Monoclinic IrNi3Si4 from first principles

The starting structure is that of NiSi (Pnma), with 1/4 of the Ni replaced by Ir in one ordered arrangement.

Structure relaxed by PBE in a DFT program. Relaxed separately: the machine-learned potential SevenNet-0.

Computing times, on virtual CPUs of a shared Intel Xeon (Granite Rapids) server
Method | k-points | One run
PBE | 8×12×7 | 4.1 min on 2 CPUs
r2SCAN | 8×12×7 | 10 min on 2 CPUs
SevenNet-0 | n/a | under 1 s on 1 CPU
One run is the wall time to compute the 8-atom cell from scratch, at fixed geometry with those k-points, plus any analysis of its bands, orbitals and charges, which differs between methods.

The density of states is a broadened average over interpolated bands, and can be 20% or more from the value at the Fermi level itself. The properties listed below are for a state with no moment on Ni.

Monoclinic, Pm (No. 6), with a = 5.261 Å, b = 3.365 Å, c = 5.823 Å, β = 90.0°
Si 1b (0.824, 1/2, 0.425), 1a (0.178, 0, 0.589), 1b (0.316, 1/2, 0.068), 1a (0.683, 0, 0.916)
Ni 1b (0.496, 1/2, 0.697), 1a (0.006, 0, 0.189), 1b (0.992, 1/2, 0.806)
Ir 1a (0.505, 0, 0.311)

Formation energy (eV/atom): PBE gives −0.554, SevenNet-0 gives −0.576
Volume per atom (Å³): PBE gives 12.89, SevenNet-0 gives 12.77
Bulk modulus (GPa): SevenNet-0 gives 175
Density of states at E_F (states/eV per atom): PBE gives 0.27

It has no band gap in PBE. The tight-binding model GFN1-xTB disagrees on the volume per atom, giving 14.23 Å³.

At 0 K, SevenNet-0 finds no imaginary vibration in a supercell of 32 atoms.